Relaxed structures: Zr2CrAg

Biaxial strain was applied to Zr2CrAg in the (001) plane. Positive strain is tensile. Indices refer to the conventional cell of the ordered crystal (P4/mmm). The atoms and the rest of the lattice relaxed, so that the only stress is the imposed one.

Zr2CrAg (P4/mmm), relaxed in r2SCAN (VASP):
{"group": "P4/mmm", "cell": {"a": 3.223, "c": 7.145}, "sites": [["Ag", "1d", 0.5, 0.5, 0.5], ["Cr", "1c", 0.5, 0.5, 0], ["Zr", "2g", 0, 0, 0.2162]]}

Zr2CrAg (P4/mmm), relaxed in PBEsol (GPAW):
{"group": "P4/mmm", "cell": {"a": 3.164, "c": 7.158}, "sites": [["Ag", "1d", 0.5, 0.5, 0.5], ["Cr", "1c", 0.5, 0.5, 0], ["Zr", "2g", 0, 0, 0.2171]]}

Zr2CrAg (P4/mmm), -2% biaxial strain in the (001) plane, relaxed in r2SCAN (VASP):
{"group": "P4/mmm", "cell": {"a": 3.159, "c": 7.358}, "sites": [["Ag", "1d", 0.5, 0.5, 0.5], ["Cr", "1c", 0.5, 0.5, 0], ["Zr", "2g", 0, 0, 0.2141]]}

Zr2CrAg (P4/mmm), -2% biaxial strain in the (001) plane, relaxed in PBEsol (GPAW):
{"group": "P4/mmm", "cell": {"a": 3.101, "c": 7.366}, "sites": [["Ag", "1d", 0.5, 0.5, 0.5], ["Cr", "1c", 0.5, 0.5, 0], ["Zr", "2g", 0, 0, 0.2151]]}

Zr2CrAg (P4/mmm), -1% biaxial strain in the (001) plane, relaxed in r2SCAN (VASP):
{"group": "P4/mmm", "cell": {"a": 3.191, "c": 7.253}, "sites": [["Ag", "1d", 0.5, 0.5, 0.5], ["Cr", "1c", 0.5, 0.5, 0], ["Zr", "2g", 0, 0, 0.2151]]}

Zr2CrAg (P4/mmm), -1% biaxial strain in the (001) plane, relaxed in PBEsol (GPAW):
{"group": "P4/mmm", "cell": {"a": 3.133, "c": 7.263}, "sites": [["Ag", "1d", 0.5, 0.5, 0.5], ["Cr", "1c", 0.5, 0.5, 0], ["Zr", "2g", 0, 0, 0.2161]]}

Zr2CrAg (P4/mmm), +1% biaxial strain in the (001) plane, relaxed in r2SCAN (VASP):
{"group": "P4/mmm", "cell": {"a": 3.255, "c": 7.029}, "sites": [["Ag", "1d", 0.5, 0.5, 0.5], ["Cr", "1c", 0.5, 0.5, 0], ["Zr", "2g", 0, 0, 0.2177]]}

Zr2CrAg (P4/mmm), +1% biaxial strain in the (001) plane, relaxed in PBEsol (GPAW):
{"group": "P4/mmm", "cell": {"a": 3.196, "c": 7.047}, "sites": [["Ag", "1d", 0.5, 0.5, 0.5], ["Cr", "1c", 0.5, 0.5, 0], ["Zr", "2g", 0, 0, 0.2183]]}

Zr2CrAg (P4/mmm), +2% biaxial strain in the (001) plane, relaxed in r2SCAN (VASP):
{"group": "P4/mmm", "cell": {"a": 3.288, "c": 6.912}, "sites": [["Ag", "1d", 0.5, 0.5, 0.5], ["Cr", "1c", 0.5, 0.5, 0], ["Zr", "2g", 0, 0, 0.2194]]}

Zr2CrAg (P4/mmm), +2% biaxial strain in the (001) plane, relaxed in PBEsol (GPAW):
{"group": "P4/mmm", "cell": {"a": 3.228, "c": 6.922}, "sites": [["Ag", "1d", 0.5, 0.5, 0.5], ["Cr", "1c", 0.5, 0.5, 0], ["Zr", "2g", 0, 0, 0.2198]]}

Zr2CrAg (P4/mmm), +2% biaxial strain in the (001) plane, other dimensions held, relaxed in r2SCAN (VASP):
{"group": "P4/mmm", "cell": {"a": 3.288, "c": 7.146}, "sites": [["Ag", "1d", 0.5, 0.5, 0.5], ["Cr", "1c", 0.5, 0.5, 0], ["Zr", "2g", 0, 0, 0.2156]]}

Zr2CrAg (P4/mmm), +2% biaxial strain in the (001) plane, other dimensions held, relaxed in PBEsol (GPAW):
{"group": "P4/mmm", "cell": {"a": 3.228, "c": 7.158}, "sites": [["Ag", "1d", 0.5, 0.5, 0.5], ["Cr", "1c", 0.5, 0.5, 0], ["Zr", "2g", 0, 0, 0.2163]]}
